Relaxed structures: NbSnS2Se2

In NbSnS2Se2 at 6 GPa, every Nb atom was replaced by Ti, V or Mo. Each began in the structure of NbSnS2Se2, and the atoms and the lattice relaxed at 6 GPa within its symmetry.

TiSnS2Se2 (P-6m2), at 6 GPa, relaxed in PBE+D3(BJ) (GPAW):
{"group": "P-6m2", "cell": {"a": 3.451, "c": 11.205}, "sites": [["S", "2g", 0, 0, 0.1452], ["Se", "2i", "2/3", "1/3", 0.3599], ["Sn", "1e", "2/3", "1/3", 0], ["Ti", "1b", 0, 0, 0.5]]}

VSnS2Se2 (P-6m2), at 6 GPa, spin-polarized, relaxed in PBE+D3(BJ) (GPAW):
{"group": "P-6m2", "cell": {"a": 3.386, "c": 11.156}, "sites": [["S", "2g", 0, 0, 0.1471], ["Se", "2i", "2/3", "1/3", 0.3634], ["Sn", "1e", "2/3", "1/3", 0], ["V", "1b", 0, 0, 0.5]]}

MoSnS2Se2 (P-6m2), at 6 GPa, relaxed in PBE+D3(BJ) (GPAW):
{"group": "P-6m2", "cell": {"a": 3.367, "c": 11.481}, "sites": [["Mo", "1b", 0, 0, 0.5], ["S", "2g", 0, 0, 0.1424], ["Se", "2i", "2/3", "1/3", 0.3585], ["Sn", "1e", "2/3", "1/3", 0]]}
